Relaxed structures from a DFT study of Al on Si's site in Si (Fd-3m)

They can include metastable forms and reference structures, such as a clean host or a free molecule. Learned potentials proposed many of the starting structures, and made any amorphous part.

A periodic cell (AlSi53, charge -1), relaxed in r2SCAN:
54
Lattice="8.1665 -8.1665 0 8.1665 0 8.1665 0 -8.1665 8.1665" pbc="T T T"
Si 4.764 -3.402 2.031
Si 7.457 -6.092 2.059
Si 2.074 -0.71 2.059
Si 8.866 -10.21 3.406
Si 6.123 -7.465 3.405
Si 3.405 -4.761 3.412
Si 7.491 -8.842 4.744
Si 10.206 -6.126 4.744
Si 4.761 -6.137 4.765
Si 2.03 -3.405 4.764
Si 7.498 -3.399 4.763
Si 4.767 -0.668 4.763
Si 8.864 -12.929 6.126
Si 6.13 -10.203 6.118
Si 11.575 -10.212 6.124
Si 3.403 -7.469 6.127
Si 8.848 -7.485 6.123
Si 6.119 -4.758 6.125
Si 7.485 -11.574 7.476
Si 4.759 -8.848 7.476
Si 10.211 -8.848 7.479
Si 2.056 -6.11 7.461
Si 7.485 -6.122 7.479
Si 12.938 -6.121 7.476
Si 4.763 -3.402 7.496
Si 10.212 -3.395 7.476
Si 7.47 -0.696 7.454
Si 11.566 -12.934 8.826
Si 8.847 -10.212 8.847
Si 14.295 -10.204 8.823
Si 6.121 -7.486 8.847
Si 11.574 -7.482 8.846
Si 8.849 -4.759 8.846
Al 8.844 -15.656 8.866
Si 6.117 -12.921 8.861
Si 3.412 -10.215 8.86
Si 10.208 -11.58 10.2
Si 7.485 -8.848 10.205
Si 12.946 -8.843 10.197
Si 4.751 -6.125 10.2
Si 10.211 -6.122 10.205
Si 7.49 -3.388 10.198
Si 11.573 -15.67 11.573
Si 8.83 -12.925 11.573
Si 14.296 -12.932 11.558
Si 6.124 -10.209 11.577
Si 11.569 -10.203 11.558
Si 8.847 -7.485 11.575
Si 12.932 -11.567 12.915
Si 10.212 -8.848 12.931
Si 7.485 -6.12 12.932
Si 14.29 -15.666 14.29
Si 11.568 -12.932 14.284
Si 8.833 -10.209 14.289

A periodic cell (AlSi53, net moment 1 μB), relaxed in r2SCAN:
54
Lattice="8.1665 -8.1665 0 8.1665 0 8.1665 0 -8.1665 8.1665" pbc="T T T"
Si 4.768 -3.397 2.03
Si 7.458 -6.083 2.084
Si 2.082 -0.707 2.084
Si 8.86 -10.21 3.396
Si 6.122 -7.472 3.396
Si 3.404 -4.76 3.391
Si 7.493 -8.84 4.75
Si 4.764 -6.126 4.759
Si 10.214 -6.119 4.752
Si 2.039 -3.402 4.76
Si 7.496 -3.391 4.76
Si 4.773 -0.669 4.76
Si 8.866 -12.926 6.11
Si 6.132 -10.2 6.112
Si 11.578 -10.208 6.112
Si 3.407 -7.464 6.11
Si 8.852 -7.48 6.112
Si 6.125 -4.754 6.112
Si 7.498 -11.566 7.471
Si 4.766 -8.835 7.47
Si 10.215 -8.844 7.473
Si 2.071 -6.095 7.457
Si 7.49 -6.118 7.474
Si 12.94 -6.125 7.472
Si 4.767 -3.398 7.49
Si 10.209 -3.393 7.472
Si 7.47 -0.695 7.458
Al 8.853 -15.646 8.839
Si 6.13 -12.924 8.83
Si 11.576 -12.923 8.82
Si 3.409 -10.201 8.83
Si 8.855 -10.205 8.837
Si 14.296 -10.204 8.815
Si 6.126 -7.477 8.837
Si 11.576 -7.482 8.836
Si 8.85 -4.756 8.836
Si 10.216 -11.57 10.196
Si 7.493 -8.839 10.195
Si 12.945 -8.842 10.192
Si 4.762 -6.116 10.197
Si 10.21 -6.122 10.196
Si 7.49 -3.388 10.193
Si 11.584 -15.653 11.565
Si 8.846 -12.915 11.566
Si 14.3 -12.925 11.552
Si 6.131 -10.201 11.557
Si 11.574 -10.199 11.552
Si 8.851 -7.481 11.564
Si 12.937 -11.563 12.916
Si 10.215 -8.842 12.926
Si 7.489 -6.118 12.926
Si 14.296 -15.662 14.275
Si 11.575 -12.925 14.279
Si 8.838 -10.202 14.275

A periodic cell (AlSi127, net moment 1 μB), relaxed in r2SCAN:
128
Lattice="10.8887 -10.8887 0 10.8887 0 10.8887 0 -10.8887 10.8887" pbc="T T T"
Si 7.485 -6.123 2.043
Si 4.765 -3.404 2.042
Si 10.175 -8.813 2.092
Si 2.076 -0.714 2.092
Si 11.579 -12.94 3.413
Si 8.837 -10.198 3.413
Si 6.123 -7.487 3.4
Si 3.401 -4.766 3.4
Si 10.209 -11.568 4.764
Si 7.478 -8.848 4.774
Si 12.931 -8.846 4.764
Si 4.76 -6.129 4.767
Si 10.209 -6.116 4.773
Si 2.04 -3.411 4.774
Si 7.489 -3.399 4.767
Si 4.772 -0.679 4.773
Si 11.574 -15.651 6.124
Si 8.85 -12.928 6.125
Si 14.294 -12.932 6.124
Si 6.126 -10.202 6.124
Si 11.569 -10.208 6.122
Si 3.399 -7.49 6.125
Si 8.845 -7.483 6.125
Si 6.124 -4.764 6.12
Si 10.208 -14.294 7.486
Si 7.483 -11.569 7.486
Si 12.931 -11.569 7.487
Si 4.769 -8.851 7.482
Si 10.208 -8.846 7.487
Si 15.656 -8.846 7.486
Si 2.037 -6.12 7.482
Si 7.485 -6.123 7.492
Si 12.931 -6.121 7.486
Si 4.765 -3.404 7.492
Si 10.212 -3.408 7.481
Si 7.48 -0.676 7.481
Si 11.585 -18.367 8.835
Si 8.849 -15.654 8.848
Si 14.29 -15.654 8.847
Si 6.123 -12.928 8.848
Si 11.569 -12.931 8.845
Si 17.015 -12.929 8.847
Si 3.41 -10.192 8.835
Si 8.846 -10.208 8.845
Si 14.293 -10.207 8.844
Si 6.123 -7.487 8.847
Si 11.57 -7.485 8.844
Si 8.848 -4.762 8.848
Si 10.214 -17.019 10.208
Si 7.485 -14.293 10.21
Si 12.929 -14.291 10.21
Si 4.758 -11.563 10.208
Si 10.207 -11.57 10.209
Si 15.652 -11.568 10.21
Si 18.382 -8.852 10.209
Si 2.073 -8.815 10.181
Si 7.486 -8.848 10.21
Si 12.931 -8.846 10.209
Si 4.77 -6.119 10.215
Si 10.21 -6.126 10.21
Si 15.655 -6.123 10.21
Si 7.479 -3.409 10.215
Si 12.925 -3.395 10.209
Si 10.176 -0.712 10.18
Al 11.568 -21.097 11.564
Si 8.846 -18.373 11.571
Si 14.3 -18.365 11.553
Si 6.125 -15.652 11.57
Si 11.572 -15.657 11.568
Si 17.013 -15.653 11.562
Si 3.405 -12.931 11.571
Si 8.846 -12.931 11.57
Si 14.293 -12.932 11.57
Si 19.726 -12.94 11.552
Si 6.12 -10.205 11.568
Si 11.569 -10.208 11.568
Si 17.018 -10.211 11.567
Si 8.845 -7.484 11.569
Si 14.292 -7.485 11.569
Si 11.566 -4.759 11.567
Si 12.932 -17.02 12.93
Si 10.211 -14.292 12.928
Si 15.656 -14.294 12.932
Si 7.485 -11.565 12.928
Si 12.931 -11.569 12.931
Si 18.383 -11.57 12.929
Si 4.757 -8.845 12.93
Si 10.208 -8.847 12.931
Si 15.654 -8.85 12.927
Si 7.483 -6.121 12.932
Si 12.927 -6.123 12.927
Si 10.207 -3.395 12.929
Si 14.302 -21.106 14.301
Si 11.56 -18.364 14.301
Si 17.012 -18.376 14.289
Si 8.848 -15.65 14.288
Si 14.289 -15.654 14.289
Si 19.739 -15.65 14.288
Si 6.126 -12.929 14.288
Si 11.57 -12.932 14.291
Si 17.016 -12.927 14.288
Si 8.845 -10.207 14.291
Si 14.294 -10.209 14.29
Si 11.569 -7.484 14.29
Si 15.651 -17.014 15.653
Si 12.93 -14.293 15.656
Si 18.377 -14.289 15.652
Si 10.212 -11.565 15.652
Si 15.656 -11.568 15.656
Si 7.484 -8.847 15.656
Si 12.927 -8.85 15.651
Si 10.209 -6.122 15.656
Si 17.012 -21.102 17.012
Si 14.29 -18.376 17.013
Si 19.737 -18.375 17.013
Si 11.564 -15.654 17.012
Si 17.014 -15.652 17.009
Si 8.85 -12.927 17.012
Si 14.291 -12.929 17.013
Si 11.57 -10.208 17.017
Si 18.374 -17.012 18.377
Si 15.653 -14.291 18.376
Si 12.93 -11.569 18.383
Si 10.208 -8.847 18.382
Si 19.728 -21.114 19.723
Si 17.016 -18.377 19.738
Si 14.289 -15.649 19.738
Si 11.553 -12.938 19.723

A periodic cell (AlSi127, charge -1), relaxed in r2SCAN:
128
Lattice="10.8887 -10.8887 0 10.8887 0 10.8887 0 -10.8887 10.8887" pbc="T T T"
Si 7.481 -6.119 2.031
Si 4.77 -3.408 2.031
Si 10.18 -8.818 2.071
Si 2.071 -0.709 2.07
Si 11.585 -12.936 3.407
Si 8.841 -10.193 3.408
Si 6.132 -7.482 3.406
Si 3.406 -4.757 3.406
Si 10.211 -11.567 4.755
Si 7.48 -8.857 4.77
Si 12.928 -8.85 4.755
Si 4.763 -6.126 4.763
Si 10.219 -6.119 4.77
Si 2.032 -3.408 4.77
Si 7.488 -3.401 4.763
Si 4.77 -0.67 4.77
Si 11.57 -15.653 6.125
Si 8.852 -12.926 6.121
Si 14.295 -12.933 6.119
Si 6.125 -10.208 6.125
Si 11.569 -10.208 6.123
Si 3.406 -7.482 6.131
Si 8.845 -7.483 6.119
Si 6.125 -4.763 6.124
Si 10.207 -14.291 7.486
Si 7.487 -11.571 7.486
Si 12.933 -11.571 7.482
Si 4.77 -8.856 7.481
Si 10.206 -8.844 7.482
Si 15.652 -8.845 7.486
Si 2.032 -6.119 7.481
Si 7.487 -6.125 7.486
Si 12.933 -6.126 7.486
Si 4.764 -3.402 7.486
Si 10.219 -3.409 7.48
Si 7.481 -0.669 7.48
Si 11.584 -18.37 8.841
Si 8.852 -15.656 8.85
Si 14.295 -15.657 8.844
Si 6.122 -12.926 8.85
Si 11.572 -12.93 8.846
Si 17.02 -12.933 8.844
Si 3.408 -10.194 8.84
Si 8.847 -10.205 8.846
Si 14.293 -10.21 8.846
Si 6.12 -7.482 8.844
Si 11.567 -7.485 8.847
Si 8.845 -4.757 8.844
Si 10.212 -17.021 10.21
Si 7.486 -14.292 10.205
Si 12.933 -14.295 10.205
Si 4.756 -11.566 10.21
Si 10.208 -11.57 10.206
Si 15.659 -11.571 10.206
Si 2.072 -8.818 10.179
Si 7.482 -8.845 10.205
Si 12.932 -8.845 10.206
Si 18.384 -8.849 10.21
Si 4.771 -6.118 10.218
Si 10.207 -6.119 10.206
Si 15.653 -6.125 10.205
Si 7.48 -3.409 10.218
Si 12.929 -3.394 10.21
Si 10.179 -0.711 10.179
Al 11.569 -21.096 11.568
Si 8.843 -18.369 11.583
Si 14.298 -18.368 11.555
Si 6.125 -15.652 11.569
Si 11.568 -15.651 11.569
Si 17.014 -15.652 11.57
Si 3.408 -12.935 11.583
Si 8.847 -12.931 11.569
Si 14.292 -12.929 11.565
Si 19.729 -12.936 11.554
Si 6.126 -10.21 11.569
Si 11.57 -10.207 11.568
Si 17.015 -10.206 11.569
Si 8.848 -7.486 11.565
Si 14.293 -7.485 11.57
Si 11.572 -4.763 11.569
Si 12.927 -17.02 12.927
Si 10.204 -14.294 12.934
Si 15.652 -14.29 12.931
Si 7.484 -11.574 12.934
Si 12.931 -11.57 12.931
Si 18.383 -11.566 12.927
Si 4.757 -8.851 12.926
Si 10.208 -8.846 12.931
Si 15.657 -8.843 12.934
Si 7.488 -6.126 12.931
Si 12.935 -6.121 12.933
Si 10.212 -3.395 12.926
Si 14.298 -21.111 14.296
Si 11.555 -18.368 14.296
Si 17.01 -18.379 14.286
Si 8.844 -15.659 14.294
Si 14.288 -15.655 14.286
Si 19.74 -15.649 14.286
Si 6.119 -12.933 14.295
Si 11.567 -12.93 14.291
Si 17.018 -12.926 14.286
Si 8.847 -10.21 14.291
Si 14.292 -10.205 14.291
Si 11.572 -7.486 14.291
Si 15.652 -17.014 15.65
Si 12.933 -14.291 15.651
Si 18.377 -14.29 15.65
Si 10.205 -11.572 15.656
Si 15.653 -11.57 15.651
Si 7.487 -8.845 15.651
Si 12.934 -8.844 15.656
Si 10.208 -6.125 15.651
Si 17.014 -21.095 17.013
Si 14.288 -18.378 17.008
Si 19.74 -18.378 17.015
Si 11.571 -15.652 17.013
Si 17.014 -15.652 17.011
Si 8.845 -12.933 17.021
Si 14.289 -12.926 17.015
Si 11.57 -10.208 17.012
Si 18.376 -17.014 18.374
Si 15.652 -14.29 18.374
Si 12.928 -11.567 18.381
Si 10.211 -8.85 18.381
Si 19.732 -21.111 19.73
Si 17.018 -18.378 19.738
Si 14.288 -15.648 19.738
Si 11.556 -12.935 19.729

A periodic cell (AlSi53, net moment 1 μB), relaxed in HSE06:
54
Lattice="8.1665 -8.1665 0 8.1665 0 8.1665 0 -8.1665 8.1665" pbc="T T T"
Si 4.768 -3.397 2.036
Si 7.454 -6.079 2.098
Si 2.087 -0.712 2.098
Si 8.853 -10.214 3.401
Si 6.118 -7.478 3.4
Si 3.403 -4.763 3.389
Si 7.492 -8.84 4.754
Si 4.764 -6.123 4.758
Si 10.214 -6.118 4.758
Si 2.044 -3.402 4.758
Si 7.493 -3.392 4.76
Si 4.773 -0.673 4.759
Si 8.866 -12.923 6.107
Si 6.129 -10.202 6.114
Si 11.577 -10.208 6.114
Si 3.409 -7.466 6.107
Si 8.852 -7.48 6.116
Si 6.125 -4.755 6.114
Si 7.499 -11.564 7.47
Si 4.768 -8.832 7.471
Si 10.216 -8.843 7.473
Si 2.074 -6.093 7.453
Si 7.489 -6.116 7.473
Si 12.937 -6.126 7.471
Si 4.769 -3.397 7.487
Si 10.206 -3.395 7.471
Si 7.464 -0.701 7.452
Al 8.851 -15.648 8.829
Si 6.13 -12.925 8.824
Si 11.577 -12.921 8.82
Si 3.408 -10.202 8.824
Si 8.854 -10.202 8.837
Si 14.293 -10.205 8.82
Si 6.131 -7.478 8.837
Si 11.575 -7.483 8.836
Si 8.85 -4.758 8.837
Si 10.217 -11.565 10.192
Si 7.494 -8.839 10.194
Si 12.94 -8.843 10.192
Si 4.767 -6.115 10.191
Si 10.211 -6.122 10.193
Si 7.489 -3.393 10.191
Si 11.588 -15.647 11.569
Si 8.853 -12.911 11.569
Si 14.299 -12.926 11.556
Si 6.133 -10.2 11.556
Si 11.573 -10.2 11.556
Si 8.852 -7.48 11.559
Si 12.937 -11.562 12.915
Si 10.213 -8.839 12.922
Si 7.493 -6.12 12.922
Si 14.294 -15.66 14.272
Si 11.577 -12.922 14.281
Si 8.84 -10.204 14.271

A periodic cell (AlSi53, charge -1), relaxed in HSE06:
54
Lattice="8.1665 -8.1665 0 8.1665 0 8.1665 0 -8.1665 8.1665" pbc="T T T"
Si 4.764 -3.402 2.031
Si 7.457 -6.092 2.059
Si 2.074 -0.71 2.059
Si 8.866 -10.21 3.406
Si 6.123 -7.465 3.405
Si 3.405 -4.761 3.412
Si 7.491 -8.842 4.744
Si 10.206 -6.126 4.744
Si 4.761 -6.137 4.765
Si 2.03 -3.405 4.764
Si 7.498 -3.399 4.763
Si 4.767 -0.668 4.763
Si 8.864 -12.929 6.126
Si 6.13 -10.203 6.118
Si 11.575 -10.212 6.124
Si 3.403 -7.469 6.127
Si 8.848 -7.485 6.123
Si 6.119 -4.758 6.125
Si 7.485 -11.574 7.476
Si 4.759 -8.848 7.476
Si 10.211 -8.848 7.479
Si 2.056 -6.11 7.461
Si 7.485 -6.122 7.479
Si 12.938 -6.121 7.476
Si 4.763 -3.402 7.496
Si 10.212 -3.395 7.476
Si 7.47 -0.696 7.454
Si 11.566 -12.934 8.826
Si 8.847 -10.212 8.847
Si 14.295 -10.204 8.823
Si 6.121 -7.486 8.847
Si 11.574 -7.482 8.846
Si 8.849 -4.759 8.846
Al 8.844 -15.656 8.866
Si 6.117 -12.921 8.861
Si 3.412 -10.215 8.86
Si 10.208 -11.58 10.2
Si 7.485 -8.848 10.205
Si 12.946 -8.843 10.197
Si 4.751 -6.125 10.2
Si 10.211 -6.122 10.205
Si 7.49 -3.388 10.198
Si 11.573 -15.67 11.573
Si 8.83 -12.925 11.573
Si 14.296 -12.932 11.558
Si 6.124 -10.209 11.577
Si 11.569 -10.203 11.558
Si 8.847 -7.485 11.575
Si 12.932 -11.567 12.915
Si 10.212 -8.848 12.931
Si 7.485 -6.12 12.932
Si 14.29 -15.666 14.29
Si 11.568 -12.932 14.284
Si 8.833 -10.209 14.289

A periodic cell (AlSi53, net moment 1 μB), relaxed in DD-RSH-CAM:
54
Lattice="8.1665 -8.1665 0 8.1665 0 8.1665 0 -8.1665 8.1665" pbc="T T T"
Si 4.768 -3.397 2.03
Si 7.458 -6.083 2.084
Si 2.082 -0.707 2.084
Si 8.86 -10.21 3.396
Si 6.122 -7.472 3.396
Si 3.404 -4.76 3.391
Si 7.493 -8.84 4.75
Si 4.764 -6.126 4.759
Si 10.214 -6.119 4.752
Si 2.039 -3.402 4.76
Si 7.496 -3.391 4.76
Si 4.773 -0.669 4.76
Si 8.866 -12.926 6.11
Si 6.132 -10.2 6.112
Si 11.578 -10.208 6.112
Si 3.407 -7.464 6.11
Si 8.852 -7.48 6.112
Si 6.125 -4.754 6.112
Si 7.498 -11.566 7.471
Si 4.766 -8.835 7.47
Si 10.215 -8.844 7.473
Si 2.071 -6.095 7.457
Si 7.49 -6.118 7.474
Si 12.94 -6.125 7.472
Si 4.767 -3.398 7.49
Si 10.209 -3.393 7.472
Si 7.47 -0.695 7.458
Al 8.853 -15.646 8.839
Si 6.13 -12.924 8.83
Si 11.576 -12.923 8.82
Si 3.409 -10.201 8.83
Si 8.855 -10.205 8.837
Si 14.296 -10.204 8.815
Si 6.126 -7.477 8.837
Si 11.576 -7.482 8.836
Si 8.85 -4.756 8.836
Si 10.216 -11.57 10.196
Si 7.493 -8.839 10.195
Si 12.945 -8.842 10.192
Si 4.762 -6.116 10.197
Si 10.21 -6.122 10.196
Si 7.49 -3.388 10.193
Si 11.584 -15.653 11.565
Si 8.846 -12.915 11.566
Si 14.3 -12.925 11.552
Si 6.131 -10.201 11.557
Si 11.574 -10.199 11.552
Si 8.851 -7.481 11.564
Si 12.937 -11.563 12.916
Si 10.215 -8.842 12.926
Si 7.489 -6.118 12.926
Si 14.296 -15.662 14.275
Si 11.575 -12.925 14.279
Si 8.838 -10.202 14.275

A periodic cell (AlSi53, charge -1), relaxed in DD-RSH-CAM:
54
Lattice="8.1665 -8.1665 0 8.1665 0 8.1665 0 -8.1665 8.1665" pbc="T T T"
Si 4.764 -3.402 2.031
Si 7.457 -6.092 2.059
Si 2.074 -0.71 2.059
Si 8.866 -10.21 3.406
Si 6.123 -7.465 3.405
Si 3.405 -4.761 3.412
Si 7.491 -8.842 4.744
Si 10.206 -6.126 4.744
Si 4.761 -6.137 4.765
Si 2.03 -3.405 4.764
Si 7.498 -3.399 4.763
Si 4.767 -0.668 4.763
Si 8.864 -12.929 6.126
Si 6.13 -10.203 6.118
Si 11.575 -10.212 6.124
Si 3.403 -7.469 6.127
Si 8.848 -7.485 6.123
Si 6.119 -4.758 6.125
Si 7.485 -11.574 7.476
Si 4.759 -8.848 7.476
Si 10.211 -8.848 7.479
Si 2.056 -6.11 7.461
Si 7.485 -6.122 7.479
Si 12.938 -6.121 7.476
Si 4.763 -3.402 7.496
Si 10.212 -3.395 7.476
Si 7.47 -0.696 7.454
Si 11.566 -12.934 8.826
Si 8.847 -10.212 8.847
Si 14.295 -10.204 8.823
Si 6.121 -7.486 8.847
Si 11.574 -7.482 8.846
Si 8.849 -4.759 8.846
Al 8.844 -15.656 8.866
Si 6.117 -12.921 8.861
Si 3.412 -10.215 8.86
Si 10.208 -11.58 10.2
Si 7.485 -8.848 10.205
Si 12.946 -8.843 10.197
Si 4.751 -6.125 10.2
Si 10.211 -6.122 10.205
Si 7.49 -3.388 10.198
Si 11.573 -15.67 11.573
Si 8.83 -12.925 11.573
Si 14.296 -12.932 11.558
Si 6.124 -10.209 11.577
Si 11.569 -10.203 11.558
Si 8.847 -7.485 11.575
Si 12.932 -11.567 12.915
Si 10.212 -8.848 12.931
Si 7.485 -6.12 12.932
Si 14.29 -15.666 14.29
Si 11.568 -12.932 14.284
Si 8.833 -10.209 14.289
